LiSbO2 (P21/m)

LiSbO2 was derived from CuBiO2 (P21/m) by replacing Cu by Li, then replacing Bi by Sb.

HSE06+D3: hybrid DFT (VASP), gave the structure
r2SCAN+D3(BJ): meta-GGA DFT (VASP), relaxed for itself

Computing times, on virtual CPUs of a shared Intel Xeon server
Method | k-points | One run
HSE06+D3 (VASP) | 4×6×3 | not given
r2SCAN+D3(BJ) (VASP) | 5×7×4 | not given
MS2 (GPAW) | 5×7×4 | 9.2 min on 2 CPUs
TM (VASP) | 5×7×4 | not given
PBE0 (VASP) | 3×4×2 | not given
HSE06+BSE (VASP) | 5×7×4 | not given
One run is the wall time to compute the 8-atom cell from scratch, at fixed geometry with those k-points, plus any analysis of its bands, orbitals and charges, which differs between methods. Semilocal runs correct the energies, forces and stresses of HSE06+D3 (VASP) for a coarse k-mesh, and a single run's time leaves them out. The time of a method with +BSE in its name includes its semilocal bands and screening, but not the run whose gap it borrows.

The cell's proportions changed by 45% as it relaxed. Spin-orbit coupling is left out of the properties listed below, though the crystal holds Sb. HSE06+D3 (VASP): In tests on layered crystals, this functional mostly had a layer's own lattice within 1%, but put the layers 2 to 3% too far apart. The HSE06+D3 k-mesh is coarse, which can put its gap about 0.05 eV off.

The crystal is monoclinic (P21/m). Its primitive cell in JSON:
{"lattice_angstrom": [[5.1799, 0.0, -0.1293], [0.0, 4.0354, 0.0], [-2.7606, 0.0, 5.5501]], "species": ["O", "O", "O", "O", "Li", "Li", "Sb", "Sb"], "fractional": [[0.9995, 0.75, 0.6158], [0.0005, 0.25, 0.3842], [0.7427, 0.75, 0.0478], [0.2573, 0.25, 0.9522], [0.3422, 0.75, 0.9532], [0.6578, 0.25, 0.0468], [0.1118, 0.75, 0.3391], [0.8882, 0.25, 0.6609]]}

At 0 K, rev-vdW-DF2 in the program VASP finds no imaginary vibration at the zone centre.

Band gap (eV): HSE06+D3 gives 4.13, r2SCAN+D3(BJ) gives 3.47
Formation energy (eV/atom): r2SCAN+D3(BJ) gives −1.786
Volume per atom (Å³): HSE06+D3 gives 14.32, r2SCAN+D3(BJ) gives 13.84

In HSE06+D3 the gap is indirect; the valence edge is mainly O p, Sb p and Sb s. PBEsol+D3(BJ) in the program GPAW has no result, as its relaxation didn't settle in 14 steps. Local-orbital LDA in the program SIESTA has no result, as its relaxation didn't settle in 14 steps. Excitons were added by the Bethe-Salpeter equation (HSE06+BSE, in VASP), on r2SCAN bands moved rigidly to the gap of HSE06+D3. The equation's k-mesh and limited bands can put its refractive index 5% off, or 10% near the absorption edge. HSE06's gap is often 1 to 3 eV too narrow in a wide-gap crystal, and about 1 eV in a thin film, which puts the excitons too low by as much, and an index up to 15% too high. In HSE06+BSE, the mean refractive index at 589 nm is 2.25.